Relaxed structures: GeSn3S6Te2

Shear strain was applied to GeSn3S6Te2 between [11-20] and [1-100]. The strain is the decrease of the right angle between them, in hundredths of a radian. Indices refer to the conventional cell of the ordered crystal (P3m1). Only the atoms relaxed in the strained cells.

GeSn3S6Te2 (P3m1), +1.12% shear strain between [11-20] and [1-100], relaxed in r2SCAN+D3(BJ) (VASP):
12
Lattice="1.8646 3.2089 0 1.8288 -3.1882 0 0 0 -24.6455" pbc="T T T"
Te 0.022 -0.006 -24.382
S 1.842 1.074 -21.222
Sn 1.83 -1.058 -19.758
S 3.681 0.019 -18.315
S 1.841 -1.055 -15.321
Sn 1.853 1.077 -13.868
S 0.001 0.001 -12.421
S 1.846 1.083 -9.446
Ge 1.848 -1.046 -8.149
Te 3.682 0.028 -6.345
S 1.849 -1.062 -3.135
Sn 1.864 1.069 -1.674

GeSn3S6Te2 (P3m1), +1.12% shear strain between [11-20] and [1-100], relaxed in rev-vdW-DF2 (VASP):
12
Lattice="1.8717 3.2211 0 1.8357 -3.2003 0 0 0 -24.4642" pbc="T T T"
Te 0.023 0.001 -24.102
S 1.85 1.081 -21.115
Sn 1.837 -1.059 -19.616
S 3.693 0.022 -18.145
S 1.855 -1.061 -15.266
Sn 1.868 1.08 -13.788
S 0.01 -0.001 -12.31
S 1.856 1.079 -9.423
Ge 1.847 -1.059 -8.126
Te 3.686 0.02 -6.196
S 1.852 -1.059 -3.152
Sn 1.868 1.081 -1.662

GeSn3S6Te2 (P3m1), +2.25% shear strain between [11-20] and [1-100], relaxed in r2SCAN+D3(BJ) (VASP):
12
Lattice="1.8827 3.2194 0 1.8107 -3.1778 0 0 0 -24.6455" pbc="T T T"
Te 0.047 -0.007 -24.381
S 1.837 1.083 -21.221
Sn 1.812 -1.048 -19.756
S 3.667 0.039 -18.313
S 1.838 -1.048 -15.321
Sn 1.862 1.085 -13.868
S 0.004 -0.003 -12.421
S 1.843 1.094 -9.447
Ge 1.848 -1.027 -8.15
Te 3.665 0.058 -6.346
S 1.853 -1.054 -3.136
Sn 1.884 1.077 -1.676

GeSn3S6Te2 (P3m1), +3.38% shear strain between [11-20] and [1-100], relaxed in r2SCAN+D3(BJ) (VASP):
12
Lattice="1.9008 3.2298 0 1.7927 -3.1674 0 0 0 -24.6455" pbc="T T T"
Te 0.067 -0.002 -24.378
S 1.835 1.1 -21.22
Sn 1.797 -1.031 -19.755
S 3.657 0.067 -18.312
S 1.841 -1.042 -15.322
Sn 1.877 1.09 -13.869
S 0.013 -0.009 -12.421
S 1.836 1.094 -9.448
Ge 1.845 -1.013 -8.151
Te 3.648 0.068 -6.344
S 1.849 -1.039 -3.137
Sn 1.896 1.09 -1.677
